Relaxed structures: GeSi3O8

In GeSi3O8, every Si atom was replaced by Ti or Sn. Each began in the structure of GeSi3O8, and the atoms and the lattice relaxed within its symmetry.

GeTi3O8 (C2/m), relaxed in PBEsol (our DFT code):
{"group": "C2/m", "cell": {"a": 9.097, "b": 5.866, "c": 4.551, "beta": 90.15}, "sites": [["Ge", "2c", 0, 0, 0.5], ["O", "4i", 0.151, 0, 0.797], ["O", "4i", 0.1513, 0.5, 0.8089], ["O", "8j", 0.0968, 0.2441, 0.3068], ["Ti", "2d", 0, 0.5, 0.5], ["Ti", "4e", 0.25, 0.25, 0]]}

GeTi3O8 (C2/m), relaxed in PBE (CP2K):
{"group": "C2/m", "cell": {"a": 9.221, "b": 5.941, "c": 4.614, "beta": 90.13}, "sites": [["Ge", "2c", 0, 0, 0.5], ["O", "4i", 0.1518, 0, 0.7996], ["O", "4i", 0.1519, 0.5, 0.8099], ["O", "8j", 0.0966, 0.2454, 0.3076], ["Ti", "2d", 0, 0.5, 0.5], ["Ti", "4e", 0.25, 0.25, 0]]}

GeSn3O8 (C2/m), relaxed in PBEsol (our DFT code):
{"group": "C2/m", "cell": {"a": 9.307, "b": 6.269, "c": 4.71, "beta": 90.22}, "sites": [["Ge", "2c", 0, 0, 0.5], ["O", "4i", 0.144, 0.5, 0.8239], ["O", "4i", 0.151, 0, 0.7861], ["O", "8j", 0.0953, 0.2329, 0.3154], ["Sn", "2d", 0, 0.5, 0.5], ["Sn", "4e", 0.25, 0.25, 0]]}

GeSn3O8 (C2/m), relaxed in PBE (CP2K):
{"group": "C2/m", "cell": {"a": 9.462, "b": 6.408, "c": 4.788, "beta": 90.36}, "sites": [["Ge", "2c", 0, 0, 0.5], ["O", "4i", 0.1443, 0.5, 0.826], ["O", "4i", 0.1524, 0, 0.786], ["O", "8j", 0.0947, 0.2329, 0.3162], ["Sn", "2d", 0, 0.5, 0.5], ["Sn", "4e", 0.25, 0.25, 0]]}
